Relaxed structures: YScAlN3

Hydrostatic pressure was applied to YScAlN3. The atoms and the lattice relaxed at each pressure.

YScAlN3 (I4mm), at 3 GPa, relaxed in PBE (Quantum ESPRESSO):
{"group": "I4mm", "cell": {"a": 3.249, "c": 13.414}, "sites": [["Al", "2a", 0, 0, 0.0016], ["N", "2a", 0, 0, 0.1545], ["N", "2a", 0, 0, 0.5048], ["N", "2a", 0, 0, 0.85], ["Sc", "2a", 0, 0, 0.6538], ["Y", "2a", 0, 0, 0.3353]]}

YScAlN3 (I4mm), at 6 GPa, relaxed in PBE (Quantum ESPRESSO):
{"group": "I4mm", "cell": {"a": 3.232, "c": 13.341}, "sites": [["Al", "2a", 0, 0, 0.0016], ["N", "2a", 0, 0, 0.1547], ["N", "2a", 0, 0, 0.5048], ["N", "2a", 0, 0, 0.8494], ["Sc", "2a", 0, 0, 0.6545], ["Y", "2a", 0, 0, 0.335]]}

YScAlN3 (I4mm), at 9 GPa, relaxed in PBE (Quantum ESPRESSO):
{"group": "I4mm", "cell": {"a": 3.215, "c": 13.275}, "sites": [["Al", "2a", 0, 0, 0.0016], ["N", "2a", 0, 0, 0.1548], ["N", "2a", 0, 0, 0.5048], ["N", "2a", 0, 0, 0.8489], ["Sc", "2a", 0, 0, 0.6551], ["Y", "2a", 0, 0, 0.3348]]}

YScAlN3 (I4mm), at 12 GPa, relaxed in PBE (Quantum ESPRESSO):
{"group": "I4mm", "cell": {"a": 3.2, "c": 13.216}, "sites": [["Al", "2a", 0, 0, 0.0015], ["N", "2a", 0, 0, 0.155], ["N", "2a", 0, 0, 0.5048], ["N", "2a", 0, 0, 0.8485], ["Sc", "2a", 0, 0, 0.6556], ["Y", "2a", 0, 0, 0.3346]]}
